Relaxed structures: TiMoS4

In TiMoS4, a fraction x of the Ti atoms was replaced by Zr. Every composition used one cell of 12 atoms with 2 of these sites, and the atoms and the lattice relaxed.

TiMoS4 (Pm), relaxed in r2SCAN+D3(BJ) (our DFT code):
{"group": "Pm", "cell": {"a": 5.683, "b": 3.221, "c": 6.252, "beta": 107.26}, "sites": [["Mo", "1b", 0.0022, 0.5, 0.9994], ["S", "1a", 0.7538, 0, 0.7464], ["S", "1a", 0.9193, 0, 0.2528], ["S", "1b", 0.2482, 0.5, 0.7434], ["S", "1b", 0.4162, 0.5, 0.2554], ["Ti", "1a", 0.4922, 0, 0.9986]]}

TiMoS4 (Pm), relaxed in rVV10 (our DFT code):
{"group": "Pm", "cell": {"a": 5.763, "b": 3.267, "c": 6.281, "beta": 107.42}, "sites": [["Mo", "1a", 0.0008, 0, 0.9993], ["S", "1a", 0.2481, 0, 0.7422], ["S", "1a", 0.4168, 0, 0.2568], ["S", "1b", 0.7524, 0.5, 0.7434], ["S", "1b", 0.9198, 0.5, 0.2557], ["Ti", "1b", 0.4941, 0.5, 0.9986]]}

TiMoS4 (Pm), relaxed in HSE06+D3(BJ) (our DFT code):
{"group": "Pm", "cell": {"a": 5.581, "b": 3.165, "c": 6.05, "beta": 107.49}, "sites": [["Mo", "1a", 0.0091, 0, 0.9987], ["S", "1a", 0.2466, 0, 0.7316], ["S", "1a", 0.4218, 0, 0.2679], ["S", "1b", 0.7509, 0.5, 0.7408], ["S", "1b", 0.9206, 0.5, 0.2581], ["Ti", "1b", 0.483, 0.5, 0.9989]]}

TiMoS4 (Pm), relaxed in LDA (CP2K):
{"group": "Pm", "cell": {"a": 5.58, "b": 3.176, "c": 5.999, "beta": 107.86}, "sites": [["Mo", "1a", 0, 0, 0.9991], ["S", "1a", 0.2455, 0, 0.7339], ["S", "1a", 0.4214, 0, 0.2653], ["S", "1b", 0.7469, 0.5, 0.7341], ["S", "1b", 0.9223, 0.5, 0.2652], ["Ti", "1b", 0.4958, 0.5, 0.9985]]}

ZrTiMo2S8 (Cm), relaxed in rVV10 (our DFT code):
{"group": "Cm", "cell": {"a": 11.741, "b": 6.655, "c": 7.197, "beta": 123.45}, "sites": [["Mo", "4b", 0.2484, 0.253, 0.9991], ["S", "2a", 0.2379, 0.5, 0.7397], ["S", "2a", 0.2458, 0, 0.748], ["S", "2a", 0.4134, 0.5, 0.2597], ["S", "2a", 0.415, 0, 0.2497], ["S", "4b", 0.1754, 0.2596, 0.2626], ["S", "4b", 0.4983, 0.2408, 0.737], ["Ti", "2a", 0.0055, 0.5, 0.9984], ["Zr", "2a", 0.0023, 0, 0.9992]]}

ZrTiMo2S8 (Cm), relaxed in HSE06+D3(BJ) (our DFT code):
{"group": "Cm", "cell": {"a": 11.402, "b": 6.47, "c": 6.939, "beta": 123.65}, "sites": [["Mo", "4b", 0.2501, 0.2598, 0.0008], ["S", "2a", 0.0836, 0.5, 0.732], ["S", "2a", 0.0858, 0, 0.7465], ["S", "2a", 0.2574, 0, 0.2555], ["S", "2a", 0.2645, 0.5, 0.2684], ["S", "4b", 0.0026, 0.2399, 0.2684], ["S", "4b", 0.3225, 0.2611, 0.7322], ["Ti", "2a", 0.4952, 0.5, 0.0021], ["Zr", "2a", 0.4992, 0, 0.0007]]}

ZrTiMo2S8 (Cm), relaxed in LDA (CP2K):
{"group": "Cm", "cell": {"a": 11.378, "b": 6.463, "c": 6.909, "beta": 123.83}, "sites": [["Mo", "4b", 0.2515, 0.2549, 0.0009], ["S", "2a", 0.0822, 0, 0.7432], ["S", "2a", 0.0823, 0.5, 0.7301], ["S", "2a", 0.2559, 0, 0.2584], ["S", "2a", 0.2647, 0.5, 0.2702], ["S", "4b", 0.0047, 0.2405, 0.2712], ["S", "4b", 0.3222, 0.26, 0.7295], ["Ti", "2a", 0.4954, 0.5, 0.002], ["Zr", "2a", 0.4985, 0, 0.0009]]}

ZrMoS4 (Pm), relaxed in rVV10 (our DFT code):
{"group": "Pm", "cell": {"a": 5.975, "b": 3.382, "c": 6.324, "beta": 107.9}, "sites": [["Mo", "1a", 0.0018, 0, 0.9989], ["S", "1a", 0.2318, 0, 0.7332], ["S", "1a", 0.4065, 0, 0.2671], ["S", "1b", 0.7665, 0.5, 0.7432], ["S", "1b", 0.9333, 0.5, 0.2544], ["Zr", "1b", 0.492, 0.5, 0.9992]]}

ZrMoS4 (Pm), relaxed in HSE06+D3(BJ) (our DFT code):
{"group": "Pm", "cell": {"a": 5.829, "b": 3.279, "c": 6.105, "beta": 108.13}, "sites": [["Mo", "1b", 0.9997, 0.5, 0.9987], ["S", "1a", 0.7668, 0, 0.7378], ["S", "1a", 0.9375, 0, 0.2599], ["S", "1b", 0.228, 0.5, 0.7283], ["S", "1b", 0.4059, 0.5, 0.272], ["Zr", "1a", 0.494, 0, 0.9992]]}
